Crystal record: Ta4GaC2As (P-6m2)

This crystal was built from Ta4SnC2As (P-6m2) by replacing Sn by Ga.

Our DFT code relaxed the cell in r2SCAN, with our DFT code's soft PAW datasets, plane waves to 500 eV, Gaussian smearing of 0.1 eV. A copy was also relaxed with PBEsol (our DFT code) and the machine-learned potential MACE-MPA-0.

Computing times, on virtual CPUs of a shared AMD EPYC server
Method | k-points | One run
r2SCAN (our DFT code) | 14×14×3 | 59 s on 1 CPU
PBEsol (our DFT code) | 14×14×3 | 35 s on 1 CPU
SCAN (VASP) | 14×14×3 | not given
HSE06 (our DFT code) | 11×11×3 | 40 s on 6 CPUs
MACE-MPA-0 | n/a | under 1 s on 1 CPU
One run is the wall time to compute the 8-atom cell from scratch, at fixed geometry with those k-points, plus any analysis of its bands, orbitals and charges, which differs between methods.

The formation energy's elemental references include diamond-cubic C. The resistivity is only the part that phonons cause in a perfect, ordered crystal, by the Boltzmann equation with harmonic phonons and no thermal expansion. In tests, half of 74 compounds measured 1.1 to 2 times r2SCAN's value, or 1.2 to 2.1 times PBEsol's, in part from their defects. A quarter measured more, carbides often several times as much, and a few about a third less than was computed. Spin-orbit coupling is left out, and can matter with Ta: in tests with Ta, W, Re, Ir and Pt, leaving it out put the resistivity 4 to 36% low. The mean over directions is the inverse of the mean conductivity, and is near a polycrystal's value.

Hexagonal, P-6m2 (No. 187), with a = 3.242 Å, c = 12.495 Å
C 2h (1/3, 2/3, 0.2569)
As 1b (0, 0, 1/2)
Ga 1e (2/3, 1/3, 0)
Ta 2i (2/3, 1/3, 0.3511), 2g (0, 0, 0.1659)

At 0 K, r2SCAN finds no imaginary vibration in a supercell of 400 atoms.

Property | r2SCAN | PBEsol | MACE-MPA-0
Formation energy (eV/atom) | −0.628 | −0.615 | −0.555
Volume per atom (Å³) | 14.21 | 13.98 | 14.31
Resistivity from phonons at 300 K (mean over directions), in μΩ cm | 19.5 | 17.9 | n/a
Bulk modulus (GPa) | n/a | 220 | 208

It has no band gap in r2SCAN, and the states at the Fermi level are mainly Ta d. It has none in HSE06 either.